Relaxed structures: LaAlO3

In LaAlO3, one Al atom in 8 was replaced by Be, C or Nb. All runs used one cell of 40 atoms, in which the atoms and the lattice relaxed.

Be substituting for Al in LaAlO3 (R-3c), 1 in 8, relaxed in r2SCAN:
{"group": "R-3", "cell": {"a": 10.714, "c": 13.064}, "sites": [["Al", "3b", 0, 0, 0.5], ["Al", "9d", 0, 0.5, 0.5], ["Al", "9e", 0, 0.5, 0], ["Be", "3a", 0, 0, 0], ["La", "6c", 0, 0, 0.2467], ["La", "18f", 0.0051, 0.5031, 0.7489], ["O", "18f", 0.0009, 0.7634, 0.749], ["O", "18f", 0.0012, 0.7377, 0.249], ["O", "18f", 0.068, 0.901, 0.4164], ["O", "18f", 0.0725, 0.1668, 0.9167]]}

Be substituting for Al in LaAlO3 (R-3c), 1 in 8, relaxed in PBEsol:
{"group": "R-3", "cell": {"a": 10.682, "c": 12.987}, "sites": [["Al", "3b", 0, 0, 0.5], ["Al", "9d", 0, 0.5, 0.5], ["Al", "9e", 0, 0.5, 0], ["Be", "3a", 0, 0, 0], ["La", "6c", 0, 0, 0.2466], ["La", "18f", 0.0055, 0.5034, 0.7489], ["O", "18f", 0.0011, 0.7675, 0.7488], ["O", "18f", 0.0014, 0.7339, 0.2486], ["O", "18f", 0.0633, 0.8964, 0.4164], ["O", "18f", 0.069, 0.1662, 0.917]]}

Nb substituting for Al in LaAlO3 (R-3c), 1 in 8, spin-polarized, relaxed in r2SCAN:
{"group": "R-3", "cell": {"a": 10.901, "c": 13.159}, "sites": [["Al", "3b", 0, 0, 0.5], ["Al", "9d", 0, 0.5, 0.5], ["Al", "9e", 0, 0.5, 0], ["La", "6c", 0, 0, 0.2479], ["La", "18f", 0.0088, 0.5054, 0.2507], ["Nb", "3a", 0, 0, 0], ["O", "18f", 0.0047, 0.2732, 0.7431], ["O", "18f", 0.0074, 0.2309, 0.2438], ["O", "18f", 0.0582, 0.1799, 0.9147], ["O", "18f", 0.0719, 0.9058, 0.417]]}

Nb substituting for Al in LaAlO3 (R-3c), 1 in 8, spin-polarized, relaxed in PBEsol:
{"group": "R-3", "cell": {"a": 10.859, "c": 13.087}, "sites": [["Al", "3b", 0, 0, 0.5], ["Al", "9d", 0, 0.5, 0.5], ["Al", "9e", 0, 0.5, 0], ["La", "6c", 0, 0, 0.2473], ["La", "18f", 0.0093, 0.5059, 0.2509], ["Nb", "3a", 0, 0, 0], ["O", "18f", 0.0054, 0.2748, 0.7427], ["O", "18f", 0.0076, 0.2298, 0.2433], ["O", "18f", 0.0558, 0.1789, 0.9151], ["O", "18f", 0.0715, 0.9052, 0.417]]}
